Relaxed structures from a DFT study of B on Se's site in As2Se3 (P21/c)

They can include metastable forms and reference structures, such as a clean host or a free molecule. Learned potentials proposed many of the starting structures, and made any amorphous part.

A periodic cell (As24BSe35, net moment 1 μB), relaxed in HSE06:
60
Lattice="0 9.9959 0 0.1042 0 12.0943 12.9675 0 0.0064" pbc="T T T"
As 8.249 6.681 0.15
As 3.843 6.752 0.131
As 12.516 6.728 0.171
Se 0.205 8.767 1.209
Se 4.474 8.787 1.18
Se 8.764 8.767 1.158
Se 1.925 2.002 1.499
Se 6.252 2.005 1.483
Se 10.567 2.061 1.521
Se 2.346 5.905 1.847
Se 6.612 5.911 1.793
Se 10.992 5.89 1.865
As 6.079 8.013 2.815
As 10.318 7.986 2.815
As 1.764 7.995 2.873
As 0.556 3.047 3.207
As 4.84 3.002 3.181
As 9.212 3.142 3.231
Se 4.277 0.915 4.218
Se 8.64 1.032 4.205
Se 12.891 0.966 4.215
Se 8.86 6.956 4.451
Se 0.346 6.979 4.565
Se 4.707 7.063 4.591
Se 6.383 3.821 4.833
Se 2.126 3.789 4.874
Se 10.767 3.89 4.931
As 2.75 1.739 5.911
As 7.068 1.802 5.875
As 11.399 1.816 5.926
As 10.322 8.108 5.975
As 6.093 8.235 6.213
As 1.598 8.178 6.264
Se 6.769 6.134 7.137
Se 2.313 6.158 7.281
Se 4.143 2.916 7.53
Se 8.42 2.978 7.534
Se 12.802 2.991 7.531
Se 9.071 9.375 7.575
Se 12.927 8.988 7.844
Se 4.563 9.01 7.907
B 9.854 7.61 7.957
As 11.727 7.066 8.702
As 8.378 6.397 8.855
As 3.919 6.912 8.888
As 2.757 1.898 9.243
As 11.452 1.94 9.243
As 7.057 1.942 9.259
Se 2.189 3.997 10.251
Se 6.458 4.018 10.285
Se 10.865 4.015 10.289
Se 7.163 7.76 10.431
Se 2.533 7.898 10.606
Se 11.131 7.977 10.818
Se 4.308 1.112 10.907
Se 8.651 1.147 10.888
Se 12.992 1.144 10.916
As 9.303 3.184 11.949
As 0.669 3.183 11.952
As 4.943 3.15 11.96

A periodic cell (As24BSe35, charge -3), relaxed in HSE06:
60
Lattice="0 9.9959 0 0.1042 0 12.0943 12.9675 0 0.0064" pbc="T T T"
As 3.587 6.665 0.05
As 8.184 6.701 0.08
As 12.463 6.714 0.218
Se 4.285 8.674 1.158
Se 8.677 8.751 1.172
Se 0.156 8.696 1.337
Se 2.078 1.983 1.497
Se 6.332 1.992 1.48
Se 10.634 2.039 1.519
Se 6.543 5.858 1.7
Se 10.876 5.858 1.864
Se 2.198 5.677 1.955
As 5.941 7.937 2.735
As 10.194 7.933 2.857
As 1.65 7.766 3.001
As 4.868 3.033 3.158
As 0.8 3.102 3.238
As 9.305 3.119 3.246
Se 8.674 1.031 4.23
Se 4.434 0.903 4.256
Se 0.217 0.925 4.363
Se 8.724 6.95 4.488
Se 4.635 7.042 4.555
Se 0.182 6.88 4.693
Se 2.393 3.831 4.789
Se 6.428 3.851 4.796
Se 10.907 3.799 4.911
As 11.563 1.717 5.933
As 7.084 1.83 5.882
As 2.96 1.652 5.983
As 10.217 8.132 6.003
As 5.938 8.433 6.108
As 1.529 8.169 6.277
Se 6.567 6.312 7.136
Se 2.227 6.126 7.384
Se 4.301 3.048 7.511
Se 12.897 2.978 7.547
Se 8.449 3.066 7.485
Se 4.22 9.255 7.515
Se 9.129 9.526 7.616
Se 12.859 9.032 7.85
B 9.747 7.647 7.966
As 8.304 6.382 8.741
As 11.607 7.141 8.737
As 3.781 6.949 8.946
As 2.925 2.025 9.201
As 7.123 2.007 9.218
As 11.546 1.968 9.273
Se 6.539 4.05 10.323
Se 10.95 4.041 10.337
Se 2.338 4.098 10.287
Se 7.151 7.782 10.358
Se 2.333 7.886 10.614
Se 8.727 1.167 10.83
Se 4.427 1.119 10.851
Se 0.149 1.157 10.903
Se 11.087 7.999 10.898
As 5.022 3.134 11.971
As 0.827 3.175 11.985
As 9.367 3.175 11.958

A periodic cell (As24BSe35, charge +1), relaxed in DD-RSH-CAM:
60
Lattice="0 9.9959 0 0.1042 0 12.0943 12.9675 0 0.0064" pbc="T T T"
As 12.526 6.582 0.104
As 8.012 6.694 0.143
As 3.717 6.678 0.215
Se 0.182 8.688 1.089
Se 8.643 8.757 1.117
Se 4.163 8.763 1.301
Se 1.904 1.996 1.49
Se 6.271 2.038 1.495
Se 10.548 2.082 1.516
Se 10.944 5.848 1.772
Se 2.201 5.846 1.941
Se 6.465 5.961 1.871
As 10.348 8.006 2.596
As 1.676 8.025 2.808
As 5.882 8.062 2.865
As 0.526 3.028 3.196
As 4.868 3.022 3.21
As 9.206 3.153 3.24
Se 4.291 0.926 4.227
Se 8.648 1.043 4.215
Se 12.841 0.951 4.193
Se 9.29 7.022 4.53
Se 4.589 7.065 4.65
Se 0.125 6.958 4.769
Se 2.106 3.763 4.852
Se 6.396 3.826 4.885
Se 10.769 3.884 4.936
As 11.04 8.303 5.497
As 2.738 1.734 5.911
As 7.116 1.81 5.92
As 11.355 1.799 5.913
As 5.961 8.293 6.232
As 1.59 8.182 6.312
Se 6.781 6.277 7.189
Se 2.268 6.13 7.27
Se 4.118 2.905 7.535
Se 12.792 2.931 7.53
Se 8.475 3.008 7.545
B 11.024 7.989 7.509
Se 12.904 8.907 8.047
Se 4.43 9.006 7.958
Se 9.336 8.96 8.055
As 12.031 6.723 8.764
As 3.892 6.86 8.895
As 8.308 6.936 8.909
As 11.382 1.954 9.241
As 2.771 1.884 9.27
As 7.109 1.962 9.253
Se 2.154 3.973 10.26
Se 6.469 4.036 10.259
Se 10.847 4.044 10.278
Se 2.488 7.817 10.633
Se 6.806 7.867 10.553
Se 11.107 7.746 10.709
Se 4.352 1.14 10.923
Se 12.917 1.144 10.915
Se 8.668 1.207 10.924
As 0.625 3.164 11.957
As 4.969 3.185 11.964
As 9.283 3.25 11.971

A periodic cell (As24BSe35, charge -1), relaxed in DD-RSH-CAM:
60
Lattice="0 9.9959 0 0.1042 0 12.0943 12.9675 0 0.0064" pbc="T T T"
As 8.245 6.677 0.107
As 3.862 6.764 0.129
As 12.519 6.743 0.191
Se 8.737 8.752 1.146
Se 0.227 8.767 1.239
Se 4.485 8.79 1.189
Se 1.92 2.002 1.504
Se 6.246 1.999 1.478
Se 10.573 2.072 1.524
Se 6.602 5.908 1.764
Se 2.386 5.904 1.859
Se 10.988 5.905 1.882
As 6.098 8 2.816
As 10.243 7.97 2.848
As 1.797 7.989 2.887
As 4.839 2.997 3.179
As 0.561 3.066 3.206
As 9.208 3.156 3.223
Se 4.256 0.911 4.211
Se 8.662 1.048 4.214
Se 12.886 0.993 4.215
Se 8.785 6.931 4.459
Se 0.373 6.983 4.569
Se 4.73 7.067 4.591
Se 6.378 3.797 4.835
Se 2.127 3.805 4.876
Se 10.766 3.884 4.921
As 2.743 1.75 5.907
As 7.081 1.779 5.886
As 11.385 1.812 5.935
As 10.266 8.084 5.998
As 6.136 8.263 6.207
As 1.606 8.185 6.28
Se 6.721 6.144 7.136
Se 2.346 6.172 7.286
Se 4.14 2.92 7.528
Se 8.4 3.018 7.513
Se 12.796 2.994 7.532
Se 9.143 9.45 7.605
Se 12.91 9.002 7.822
Se 4.57 9.031 7.892
B 9.808 7.585 7.965
As 11.678 7.106 8.724
As 8.403 6.306 8.797
As 3.947 6.939 8.892
As 2.751 1.904 9.239
As 7.078 1.957 9.249
As 11.448 1.956 9.256
Se 2.185 4.001 10.253
Se 6.458 4.016 10.304
Se 10.901 4.037 10.316
Se 7.207 7.728 10.369
Se 2.556 7.921 10.612
Se 4.298 1.109 10.899
Se 13.005 1.145 10.915
Se 8.675 1.168 10.879
Se 11.131 7.991 10.864
As 9.318 3.204 11.949
As 4.932 3.146 11.958
As 0.665 3.184 11.954

A periodic cell (As24BSe35, net moment 1 μB), relaxed in DD-RSH-CAM:
60
Lattice="0 9.9959 0 0.1042 0 12.0943 12.9675 0 0.0064" pbc="T T T"
As 3.843 6.755 0.133
As 8.25 6.683 0.151
As 12.517 6.73 0.174
Se 0.206 8.769 1.21
Se 4.474 8.788 1.182
Se 8.764 8.768 1.159
Se 1.924 2.001 1.499
Se 6.251 2.003 1.483
Se 10.566 2.06 1.521
Se 2.346 5.906 1.848
Se 6.613 5.913 1.793
Se 10.992 5.891 1.866
As 6.078 8.014 2.815
As 10.317 7.986 2.816
As 1.764 7.995 2.873
As 0.557 3.047 3.207
As 4.841 3.003 3.18
As 9.212 3.143 3.23
Se 4.277 0.917 4.218
Se 8.64 1.034 4.206
Se 12.89 0.968 4.215
Se 8.861 6.955 4.45
Se 0.348 6.978 4.564
Se 4.708 7.061 4.591
Se 6.383 3.823 4.831
Se 2.127 3.79 4.873
Se 10.767 3.89 4.929
As 2.749 1.741 5.91
As 7.068 1.805 5.874
As 11.399 1.817 5.924
As 10.322 8.108 5.973
As 6.092 8.233 6.213
As 1.598 8.175 6.264
Se 6.767 6.132 7.136
Se 2.315 6.156 7.281
Se 4.141 2.917 7.53
Se 8.418 2.98 7.534
Se 12.801 2.991 7.531
Se 9.072 9.376 7.573
Se 12.929 8.987 7.843
Se 4.564 9.008 7.908
B 9.854 7.61 7.958
As 11.726 7.069 8.705
As 8.372 6.399 8.854
As 3.917 6.912 8.889
As 2.758 1.897 9.242
As 11.453 1.939 9.242
As 7.059 1.941 9.259
Se 2.19 3.996 10.251
Se 6.457 4.016 10.285
Se 10.865 4.013 10.289
Se 7.161 7.759 10.433
Se 2.534 7.9 10.608
Se 11.134 7.977 10.822
Se 4.308 1.111 10.906
Se 8.652 1.146 10.887
Se 12.992 1.143 10.915
As 9.303 3.181 11.948
As 4.943 3.147 11.959
As 0.669 3.181 11.951

A periodic cell (As24BSe35, charge -3), relaxed in DD-RSH-CAM:
60
Lattice="0 9.9959 0 0.1042 0 12.0943 12.9675 0 0.0064" pbc="T T T"
As 3.591 6.669 0.054
As 8.184 6.704 0.081
As 12.463 6.715 0.22
Se 4.284 8.678 1.162
Se 8.677 8.752 1.173
Se 0.156 8.698 1.337
Se 2.076 1.983 1.498
Se 6.33 1.991 1.481
Se 10.634 2.037 1.519
Se 6.543 5.859 1.7
Se 10.875 5.86 1.864
Se 2.199 5.682 1.951
As 5.941 7.936 2.737
As 10.194 7.934 2.857
As 1.648 7.768 3.001
As 4.869 3.035 3.158
As 0.8 3.104 3.238
As 9.307 3.12 3.245
Se 8.673 1.034 4.23
Se 4.435 0.905 4.259
Se 0.218 0.928 4.362
Se 8.727 6.95 4.489
Se 4.635 7.04 4.555
Se 0.183 6.877 4.693
Se 2.395 3.83 4.788
Se 6.429 3.853 4.794
Se 10.908 3.799 4.909
As 11.563 1.718 5.932
As 7.083 1.833 5.881
As 2.957 1.655 5.981
As 10.218 8.134 6.002
As 5.935 8.432 6.11
As 1.528 8.166 6.277
Se 6.566 6.31 7.135
Se 2.228 6.125 7.381
Se 4.3 3.047 7.51
Se 12.896 2.977 7.546
Se 8.448 3.067 7.484
Se 4.219 9.248 7.522
Se 9.126 9.525 7.614
Se 12.859 9.029 7.85
B 9.745 7.647 7.969
As 8.299 6.381 8.742
As 11.606 7.141 8.74
As 3.781 6.948 8.942
As 2.926 2.024 9.201
As 7.124 2.007 9.217
As 11.547 1.968 9.272
Se 6.539 4.048 10.324
Se 10.95 4.039 10.337
Se 2.337 4.095 10.287
Se 7.148 7.78 10.36
Se 2.338 7.886 10.613
Se 8.728 1.165 10.828
Se 4.426 1.118 10.851
Se 0.149 1.155 10.901
Se 11.088 8 10.9
As 5.023 3.132 11.971
As 0.827 3.172 11.984
As 9.368 3.172 11.957
